Relaxed structures: ThCoGa4

In ThCoGa4, every Ga atom was replaced by Al, Zn or Sn. Each began in the structure of ThCoGa4, and the atoms and the lattice relaxed within its symmetry.

ThCoAl4 (Cmcm), relaxed in PBEsol:
{"group": "Cmcm", "cell": {"a": 4.07, "b": 15.554, "c": 6.673}, "sites": [["Al", "4a", 0, 0, 0], ["Al", "4c", 0, 0.4187, 0.75], ["Al", "8f", 0, 0.1923, 0.0574], ["Co", "4c", 0, 0.2705, 0.75], ["Th", "4c", 0, 0.3826, 0.25]]}

ThCoZn4 (Cmcm), relaxed in PBEsol:
{"group": "Cmcm", "cell": {"a": 3.943, "b": 14.955, "c": 6.818}, "sites": [["Co", "4c", 0, 0.2552, 0.75], ["Th", "4c", 0, 0.3728, 0.25], ["Zn", "4a", 0, 0, 0], ["Zn", "4c", 0, 0.4189, 0.75], ["Zn", "8f", 0, 0.1807, 0.0683]]}

ThCoSn4 (Cmcm), relaxed in PBEsol (doubtful: it relaxed to a cell whose proportions differ from the given one's by over 8%):
{"group": "Cmcm", "cell": {"a": 4.316, "b": 18.742, "c": 6.69}, "sites": [["Co", "4c", 0, 0.2954, 0.75], ["Sn", "4a", 0, 0, 0], ["Sn", "4c", 0, 0.4273, 0.75], ["Sn", "8f", 0, 0.1942, 0.028], ["Th", "4c", 0, 0.3868, 0.25]]}

ThCoSn4 (Cmcm), held on the lattice of ThCoGa4, relaxed in r2SCAN:
{"group": "Cmcm", "cell": {"a": 4.139, "b": 15.608, "c": 6.556}, "sites": [["Co", "4c", 0, 0.2795, 0.75], ["Sn", "4a", 0, 0, 0], ["Sn", "4c", 0, 0.4275, 0.75], ["Sn", "8f", 0, 0.1885, 0.043], ["Th", "4c", 0, 0.3855, 0.25]]}

ThCoSn4 (Cmcm), held on the lattice of ThCoGa4, relaxed in PBEsol:
{"group": "Cmcm", "cell": {"a": 4.116, "b": 15.459, "c": 6.511}, "sites": [["Co", "4c", 0, 0.2791, 0.75], ["Sn", "4a", 0, 0, 0], ["Sn", "4c", 0, 0.4281, 0.75], ["Sn", "8f", 0, 0.1878, 0.0429], ["Th", "4c", 0, 0.3847, 0.25]]}
